Relaxed structures: ZrGeSi

A uniaxial stress strained ZrGeSi along [001]. Positive strain is tensile. Indices refer to the conventional cell of the ordered crystal (C2/c). The atoms and the rest of the lattice relaxed, so that the only stress is the imposed one.

ZrGeSi (C2/c), -1.2% uniaxial strain along [001], relaxed in PBEsol (VASP):
{"group": "C2/c", "cell": {"a": 5.133, "b": 8.761, "c": 5.133, "beta": 119.13}, "sites": [["Ge", "4e", 0, 0.4625, 0.75], ["Si", "4e", 0, 0.2192, 0.25], ["Zr", "4e", 0, 0.1246, 0.75]]}

ZrGeSi (C2/c), -2.4% uniaxial strain along [001], relaxed in PBEsol (VASP):
{"group": "C2/c", "cell": {"a": 5.128, "b": 8.768, "c": 5.07, "beta": 118.6}, "sites": [["Ge", "4e", 0, 0.4607, 0.75], ["Si", "4e", 0, 0.2206, 0.25], ["Zr", "4e", 0, 0.1231, 0.75]]}

ZrGeSi (C2/c), -3.6% uniaxial strain along [001], relaxed in PBEsol (VASP):
{"group": "C2/c", "cell": {"a": 5.124, "b": 8.779, "c": 5.008, "beta": 118.07}, "sites": [["Ge", "4e", 0, 0.4588, 0.75], ["Si", "4e", 0, 0.222, 0.25], ["Zr", "4e", 0, 0.1216, 0.75]]}

ZrGeSi (C2/c), -3.6% uniaxial strain along [001], other dimensions held, relaxed in PBEsol (VASP):
{"group": "C2/c", "cell": {"a": 5.095, "b": 8.752, "c": 5.008, "beta": 118.76}, "sites": [["Ge", "4e", 0, 0.4602, 0.75], ["Si", "4e", 0, 0.2211, 0.25], ["Zr", "4e", 0, 0.123, 0.75]]}
